Relaxed structures: HfWN2

Biaxial strain was applied to HfWN2 in the (10-10) plane. Positive strain is tensile. The atoms and the rest of the lattice relaxed, so that the only stress is the imposed one.

HfWN2 (P-6), relaxed in LDA (SIESTA):
{"group": "P-6", "cell": {"a": 5.184, "c": 5.756}, "sites": [["Hf", "1f", "2/3", "1/3", 0.5], ["Hf", "2g", 0, 0, 0.2496], ["N", "3j", 0.0565, 0.3443, 0], ["N", "3k", 0.075, 0.3457, 0.5], ["W", "1e", "2/3", "1/3", 0], ["W", "2h", "1/3", "2/3", 0.249]]}

HfWN2 (P-6), -1.6% biaxial strain in the (10-10) plane, relaxed in r2SCAN (VASP):
{"group": "Pm", "cell": {"a": 5.147, "b": 5.733, "c": 5.258, "beta": 119.3}, "sites": [["Hf", "1b", 0.9972, 0.5, 0.0002], ["Hf", "2c", 0.333, 0.2496, 0.6675], ["N", "1a", 0.3902, 0, 0.0094], ["N", "1a", 0.6218, 0, 0.6113], ["N", "1a", 0.9917, 0, 0.3797], ["N", "1b", 0.4083, 0.5, 0.0117], ["N", "1b", 0.6057, 0.5, 0.5925], ["N", "1b", 0.9896, 0.5, 0.3952], ["W", "1a", 0.9989, 0, 0.0009], ["W", "2c", 0.6653, 0.2482, 0.332]]}

HfWN2 (P-6), -1.6% biaxial strain in the (10-10) plane, relaxed in PBEsol (VASP):
{"group": "Pm", "cell": {"a": 5.123, "b": 5.703, "c": 5.235, "beta": 119.29}, "sites": [["Hf", "1b", 0.9971, 0.5, 0.0001], ["Hf", "2c", 0.333, 0.2495, 0.6677], ["N", "1a", 0.3914, 0, 0.0107], ["N", "1a", 0.622, 0, 0.6101], ["N", "1a", 0.9905, 0, 0.3795], ["N", "1b", 0.4099, 0.5, 0.0123], ["N", "1b", 0.6048, 0.5, 0.591], ["N", "1b", 0.9892, 0.5, 0.3962], ["W", "1a", 0.9987, 0, 0.0008], ["W", "2c", 0.6652, 0.2488, 0.3319]]}

HfWN2 (P-6), -1.6% biaxial strain in the (10-10) plane, relaxed in LDA (SIESTA):
{"group": "Pm", "cell": {"a": 5.101, "b": 5.664, "c": 5.213, "beta": 119.29}, "sites": [["Hf", "1b", 0.9971, 0.5, 0.0001], ["Hf", "2c", 0.3329, 0.2495, 0.6676], ["N", "1a", 0.3913, 0, 0.011], ["N", "1a", 0.6226, 0, 0.6105], ["N", "1a", 0.9902, 0, 0.379], ["N", "1b", 0.4093, 0.5, 0.0124], ["N", "1b", 0.6056, 0.5, 0.5917], ["N", "1b", 0.989, 0.5, 0.3954], ["W", "1a", 0.9987, 0, 0.0008], ["W", "2c", 0.6652, 0.2489, 0.332]]}

HfWN2 (P-6), -0.8% biaxial strain in the (10-10) plane, relaxed in r2SCAN (VASP):
{"group": "Pm", "cell": {"a": 5.189, "b": 5.78, "c": 5.244, "beta": 119.65}, "sites": [["Hf", "1b", 0.9986, 0.5, 0.0001], ["Hf", "2c", 0.3332, 0.2496, 0.6671], ["N", "1a", 0.3894, 0, 0.0094], ["N", "1a", 0.6212, 0, 0.6113], ["N", "1a", 0.9912, 0, 0.3795], ["N", "1b", 0.4077, 0.5, 0.0117], ["N", "1b", 0.605, 0.5, 0.5926], ["N", "1b", 0.989, 0.5, 0.3954], ["W", "1a", 0.9995, 0, 0.0004], ["W", "2c", 0.6661, 0.2483, 0.3327]]}

HfWN2 (P-6), -0.8% biaxial strain in the (10-10) plane, relaxed in PBEsol (VASP):
{"group": "Pm", "cell": {"a": 5.165, "b": 5.749, "c": 5.22, "beta": 119.65}, "sites": [["Hf", "1b", 0.9985, 0.5, 0.0001], ["Hf", "2c", 0.3332, 0.2495, 0.6672], ["N", "1a", 0.3907, 0, 0.0107], ["N", "1a", 0.6213, 0, 0.61], ["N", "1a", 0.9899, 0, 0.3795], ["N", "1b", 0.4094, 0.5, 0.0123], ["N", "1b", 0.604, 0.5, 0.591], ["N", "1b", 0.9885, 0.5, 0.3965], ["W", "1a", 0.9994, 0, 0.0004], ["W", "2c", 0.666, 0.2489, 0.3326]]}

HfWN2 (P-6), -0.8% biaxial strain in the (10-10) plane, relaxed in LDA (SIESTA):
{"group": "Pm", "cell": {"a": 5.143, "b": 5.71, "c": 5.198, "beta": 119.65}, "sites": [["Hf", "1b", 0.9985, 0.5, 0], ["Hf", "2c", 0.3332, 0.2496, 0.6671], ["N", "1a", 0.3905, 0, 0.011], ["N", "1a", 0.6218, 0, 0.6103], ["N", "1a", 0.9896, 0, 0.379], ["N", "1b", 0.4087, 0.5, 0.0124], ["N", "1b", 0.6048, 0.5, 0.5917], ["N", "1b", 0.9884, 0.5, 0.3957], ["W", "1a", 0.9994, 0, 0.0004], ["W", "2c", 0.666, 0.249, 0.3327]]}

HfWN2 (P-6), +0.8% biaxial strain in the (10-10) plane, relaxed in r2SCAN (VASP):
{"group": "Pm", "cell": {"a": 5.219, "b": 5.873, "c": 5.219, "beta": 119.32}, "sites": [["Hf", "1b", 0.0015, 0.5, 0.0014], ["Hf", "2c", 0.6671, 0.2497, 0.3334], ["N", "1a", 0.0089, 0, 0.6205], ["N", "1a", 0.3786, 0, 0.388], ["N", "1a", 0.6112, 0, 0.9901], ["N", "1b", 0.0108, 0.5, 0.604], ["N", "1b", 0.3951, 0.5, 0.4066], ["N", "1b", 0.5923, 0.5, 0.9878], ["W", "1a", 0.001, 0, 0.0006], ["W", "2c", 0.3332, 0.2486, 0.6672]]}

HfWN2 (P-6), +0.8% biaxial strain in the (10-10) plane, relaxed in PBEsol (VASP):
{"group": "Pm", "cell": {"a": 5.194, "b": 5.842, "c": 5.194, "beta": 119.31}, "sites": [["Hf", "1b", 0.0014, 0.5, 0.0015], ["Hf", "2c", 0.3334, 0.2496, 0.6672], ["N", "1a", 0.3895, 0, 0.3786], ["N", "1a", 0.6203, 0, 0.0102], ["N", "1a", 0.9886, 0, 0.6096], ["N", "1b", 0.4084, 0.5, 0.3963], ["N", "1b", 0.6028, 0.5, 0.0114], ["N", "1b", 0.987, 0.5, 0.5904], ["W", "1a", 0.0007, 0, 0.001], ["W", "2c", 0.6672, 0.2491, 0.3332]]}

HfWN2 (P-6), +0.8% biaxial strain in the (10-10) plane, relaxed in LDA (SIESTA):
{"group": "Pm", "cell": {"a": 5.171, "b": 5.802, "c": 5.171, "beta": 119.3}, "sites": [["Hf", "1b", 0.0015, 0.5, 0.0015], ["Hf", "2c", 0.3334, 0.2496, 0.6672], ["N", "1a", 0.3893, 0, 0.3782], ["N", "1a", 0.6207, 0, 0.0104], ["N", "1a", 0.9884, 0, 0.6098], ["N", "1b", 0.4079, 0.5, 0.3956], ["N", "1b", 0.6034, 0.5, 0.0115], ["N", "1b", 0.9869, 0.5, 0.5909], ["W", "1a", 0.0007, 0, 0.001], ["W", "2c", 0.6672, 0.2492, 0.3333]]}

HfWN2 (P-6), +1.6% biaxial strain in the (10-10) plane, relaxed in r2SCAN (VASP):
{"group": "Pm", "cell": {"a": 5.208, "b": 5.92, "c": 5.209, "beta": 118.64}, "sites": [["Hf", "1b", 0.0028, 0.5, 0.0029], ["Hf", "2c", 0.3333, 0.2497, 0.6675], ["N", "1a", 0.3875, 0, 0.378], ["N", "1a", 0.6203, 0, 0.0084], ["N", "1a", 0.9895, 0, 0.6111], ["N", "1b", 0.4062, 0.5, 0.3947], ["N", "1b", 0.6036, 0.5, 0.01], ["N", "1b", 0.9871, 0.5, 0.5919], ["W", "1a", 0.0012, 0, 0.002], ["W", "2c", 0.6675, 0.2487, 0.333]]}

HfWN2 (P-6), +1.6% biaxial strain in the (10-10) plane, relaxed in PBEsol (VASP):
{"group": "Pm", "cell": {"a": 5.182, "b": 5.888, "c": 5.183, "beta": 118.63}, "sites": [["Hf", "1b", 0.0029, 0.5, 0.003], ["Hf", "2c", 0.3334, 0.2496, 0.6677], ["N", "1a", 0.389, 0, 0.378], ["N", "1a", 0.62, 0, 0.0097], ["N", "1a", 0.988, 0, 0.6095], ["N", "1b", 0.4081, 0.5, 0.396], ["N", "1b", 0.6023, 0.5, 0.0106], ["N", "1b", 0.9863, 0.5, 0.5897], ["W", "1a", 0.0013, 0, 0.0021], ["W", "2c", 0.6677, 0.2492, 0.333]]}

HfWN2 (P-6), +1.6% biaxial strain in the (10-10) plane, relaxed in LDA (SIESTA):
{"group": "Pm", "cell": {"a": 5.16, "b": 5.848, "c": 5.16, "beta": 118.62}, "sites": [["Hf", "1b", 0.0029, 0.5, 0.0029], ["Hf", "2c", 0.3334, 0.2496, 0.6677], ["N", "1a", 0.3888, 0, 0.3777], ["N", "1a", 0.6204, 0, 0.01], ["N", "1a", 0.9878, 0, 0.6096], ["N", "1b", 0.4075, 0.5, 0.3953], ["N", "1b", 0.6029, 0.5, 0.0107], ["N", "1b", 0.9862, 0.5, 0.5902], ["W", "1a", 0.0014, 0, 0.0021], ["W", "2c", 0.6677, 0.2493, 0.3331]]}

HfWN2 (P-6), +1.6% biaxial strain in the (10-10) plane, other dimensions held, relaxed in r2SCAN (VASP):
{"group": "Pm", "cell": {"a": 5.252, "b": 5.92, "c": 5.252, "beta": 119.21}, "sites": [["Hf", "1b", 0.0015, 0.5, 0.0017], ["Hf", "2c", 0.3333, 0.2498, 0.6671], ["N", "1a", 0.387, 0, 0.3773], ["N", "1a", 0.6217, 0, 0.0091], ["N", "1a", 0.9899, 0, 0.6122], ["N", "1b", 0.4058, 0.5, 0.3941], ["N", "1b", 0.6049, 0.5, 0.0109], ["N", "1b", 0.9876, 0.5, 0.5931], ["W", "1a", 0.0006, 0, 0.0011], ["W", "2c", 0.6672, 0.2487, 0.3332]]}

HfWN2 (P-6), +1.6% biaxial strain in the (10-10) plane, other dimensions held, relaxed in PBEsol (VASP):
{"group": "Pm", "cell": {"a": 5.227, "b": 5.888, "c": 5.227, "beta": 119.21}, "sites": [["Hf", "1b", 0.0016, 0.5, 0.0017], ["Hf", "2c", 0.3334, 0.2496, 0.6672], ["N", "1a", 0.3885, 0, 0.3774], ["N", "1a", 0.6215, 0, 0.0105], ["N", "1a", 0.9883, 0, 0.6106], ["N", "1b", 0.4077, 0.5, 0.3954], ["N", "1b", 0.6036, 0.5, 0.0116], ["N", "1b", 0.9867, 0.5, 0.591], ["W", "1a", 0.0007, 0, 0.0011], ["W", "2c", 0.6673, 0.2493, 0.3332]]}

HfWN2 (P-6), +1.6% biaxial strain in the (10-10) plane, other dimensions held, relaxed in LDA (SIESTA):
{"group": "Pm", "cell": {"a": 5.205, "b": 5.848, "c": 5.205, "beta": 119.21}, "sites": [["Hf", "1b", 0.0016, 0.5, 0.0017], ["Hf", "2c", 0.3334, 0.2497, 0.6672], ["N", "1a", 0.3884, 0, 0.377], ["N", "1a", 0.6218, 0, 0.0107], ["N", "1a", 0.9881, 0, 0.6107], ["N", "1b", 0.4072, 0.5, 0.3947], ["N", "1b", 0.6042, 0.5, 0.0117], ["N", "1b", 0.9867, 0.5, 0.5915], ["W", "1a", 0.0007, 0, 0.0011], ["W", "2c", 0.6673, 0.2494, 0.3332]]}
